Relaxed structures: Au5In2

Films of Au5In2 were cut with (001), (100) or (110) faces. Each has the bulk's composition, and bare surfaces. Indices refer to the conventional cell of the ordered crystal (C2/c). On the hexagonal axes of the simpler crystal in which In and Au aren't told apart, (001) is of the type {11-23}, (100) is of the type {11-24} and (110) is of the type {31-42}. The in-plane lattice was held at the bulk's, and all atoms relaxed.

The (001) surface of Au5In2 (C2/c), 15.0 Å film, relaxed in PBEsol:
28
Lattice="5.1362 0 0 -2.5681 6.5707 0 0 0 27.4553" pbc="T T F"
In 0.579 2.294 6.854
Au -1.6 6.141 7.169
Au 3.59 0.616 7.389
Au 3.098 3.418 7.583
Au 0.587 4.609 8.323
Au 1.846 1.479 9.349
In -1.856 5.274 9.756
In -0.693 2.321 10.171
Au 0.843 6.139 10.747
Au 1.753 3.446 11.378
Au 0.914 0.573 11.898
Au -0.794 4.333 12.403
Au 3.431 1.605 12.85
In 1.74 5.463 13.422
In 0.828 2.473 14.033
Au -0.863 6.331 14.605
Au 3.363 3.603 15.053
Au 4.222 0.792 15.557
Au 0.815 4.49 16.077
Au 1.725 1.796 16.709
In -1.875 5.615 17.284
In -0.712 2.661 17.7
Au 0.722 6.457 18.106
Au 1.982 3.327 19.132
Au -0.53 4.517 19.872
Au 1.546 0.749 20.066
Au 4.168 1.794 20.286
In 1.989 5.642 20.601

The (100) surface of Au5In2 (C2/c), 13.1 Å film, relaxed in PBEsol:
28
Lattice="5.1362 0 0 0 7.5529 0 0 0 25.2496" pbc="T T F"
Au 1.004 0.603 6.89
Au 4.132 4.379 6.89
In 1.625 3.296 7.183
In 3.512 7.072 7.183
Au 4.223 2.055 8.334
Au 0.913 5.831 8.334
Au 1.742 1.17 9.52
Au 3.395 4.947 9.52
Au 0.789 3.761 10.226
Au 4.347 7.537 10.226
In 3.43 2.633 11.14
In 1.706 6.409 11.14
Au 0.763 1.587 12.253
Au 4.373 5.364 12.253
Au 3.331 0.408 12.997
Au 1.805 4.184 12.997
In 4.274 3.139 14.109
In 0.862 6.915 14.109
Au 1.779 2.011 15.024
Au 3.357 5.787 15.024
Au 4.31 0.825 15.729
Au 0.827 4.601 15.729
Au 3.481 3.717 16.915
Au 1.655 7.493 16.915
In 0.944 2.476 18.066
In 4.193 6.252 18.066
Au 3.572 1.393 18.359
Au 1.564 5.169 18.359

The (110) surface of Au5In2 (C2/c), 9.6 Å film, relaxed in PBEsol:
28
Lattice="7.5529 0.0004 0 -0.5934 7.0297 0 0 0 21.9351" pbc="T T F"
In 3.966 3.897 6.77
Au 6.639 4.817 7.232
Au 1.782 5.726 7.245
In 1.031 3.01 7.343
Au 5.99 2.076 7.368
Au 4.517 6.532 7.381
Au 3.125 1.364 7.691
In 0.23 0.205 8.458
Au 5.032 4.49 9.544
Au 2.594 3.246 9.76
In 2.952 6.394 9.771
Au 0.3 4.812 9.932
Au 5.1 1.703 10.048
Au 0.379 1.87 10.709
Au 5.987 6.562 11.226
Au 1.266 6.728 11.887
Au 6.066 3.62 12.003
In 3.413 2.038 12.164
Au 3.772 5.185 12.175
Au 1.334 3.942 12.391
In 6.729 1.196 13.477
Au 3.835 0.038 14.244
Au 1.849 1.9 14.554
In 5.335 5.422 14.592
Au 0.375 6.356 14.567
Au 4.583 2.706 14.69
Au -0.274 3.614 14.703
In 2.4 4.535 15.165
